Crystal record: BiGaO2S (P4mm)

The starting structure is a calculated one from the Open Quantum Materials Database.

How was it computed?
The geometry is from r2SCAN (our DFT code, 500 eV cutoff) under symmetry constraints. Single-point runs followed with the hybrid HSE06 (our DFT code). Values from PBEsol (our DFT code) follow a separate relaxation.

Computing times, on virtual CPUs of a shared AMD EPYC server
Method | k-points | One run
r2SCAN (our DFT code) | 7×7×5 | 26 s on 1 CPU
PBEsol (our DFT code) | 7×7×5 | 19 s on 1 CPU
r2SCAN+D3(BJ) (our DFT code) | 7×7×5 | 12 s on 1 CPU
DD-RSH-CAM (VASP) | 4×4×3 | not given
HSE06 (our DFT code) | 4×4×3 | 32 s on 1 CPU
RPA@r2SCAN (VASP) | n/a | not given
HSE06+BSE (VASP) | 7×7×5 | not given
One run is the wall time to compute the 5-atom cell from scratch, at fixed geometry with those k-points, plus any analysis of its bands, orbitals and charges, which differs between methods. One run of DD-RSH-CAM (VASP) leaves out the run for its permittivity. Semilocal runs correct the energies, forces and stresses of HSE06 (our DFT code) for a coarse k-mesh, and a single run's time leaves them out. The time of a method with +BSE in its name includes its semilocal bands and screening, but not the run whose gap it borrows. The RPA's time for a cell covers about twenty starts of its program, on the primitive cell and several k-meshes, which count as one run.

Spin-orbit coupling is left out of the properties listed below, though the crystal holds Bi. The formation energy's elemental references include the S8 molecule. The HSE06 k-mesh is coarse, which can put its gap about 0.05 eV off.

What does the calculation predict?
Band gap (eV): r2SCAN gives 1.82, HSE06 gives 2.41, PBEsol gives 1.23
Formation energy (eV/atom): r2SCAN gives −1.350, PBEsol gives −1.279
Volume per atom (Å³): r2SCAN gives 16.14, PBEsol gives 15.98
Mean static permittivity: r2SCAN gives 28.6, PBEsol gives 26.9
Bulk modulus (GPa): PBEsol gives 106
Harmonic-mean electron mass (m_e): r2SCAN gives 0.316, HSE06 gives 0.314, PBEsol gives 0.287

In r2SCAN the gap is indirect; the valence edge is mainly S p, O p and Bi s; the conduction edge is mainly Ga s and O s. Excitons were added by the Bethe-Salpeter equation (HSE06+BSE, in VASP), on r2SCAN bands moved rigidly to the gap of HSE06. The equation's k-mesh and limited bands can put its refractive index 5% off, or 10% near the absorption edge. HSE06's gap is often 1 to 3 eV too narrow in a wide-gap crystal, and about 1 eV in a thin film, which puts the excitons too low by as much, and an index up to 15% too high. In HSE06+BSE, the mean refractive index at 589 nm is 2.84. The cohesive energies that follow leave out zero-point motion and spin-orbit coupling. Auxiliary-field quantum Monte Carlo (AFQMC, in our DFT code with VASP) gives a cohesive energy of 4.19 ± 0.11 eV/atom at the r2SCAN geometry, while PBEsol gives 4.49, r2SCAN gives 4.07, Hartree-Fock gives 1.94 and the RPA on Hartree-Fock's orbitals gives 3.64.

What is known of its stability?
At 0 K, r2SCAN finds no imaginary vibration at the zone centre. The RPA's numerical error is about 5 meV per atom in a crystal with a clear gap and 15 in one without, or at times three times that, so it doesn't resolve smaller differences. In RPA@r2SCAN (VASP), at the r2SCAN geometry, this crystal's formation energy from the elements is −1.406 eV/atom.

Where are the atoms?
{"space_group": "P4mm (No. 99)", "abc_angstrom": [3.78, 3.78, 5.647], "angles": [90, 90, 90], "sites": [["O", "2c", 0, 0.5, 0.2521], ["S", "1b", 0.5, 0.5, 0.7665], ["Ga", "1b", 0.5, 0.5, 0.3718], ["Bi", "1a", 0, 0, 0.006]]}

Ga has 4 O at 2.01 and 1 S at 2.23 Å; Bi has 4 O at 2.35 Å.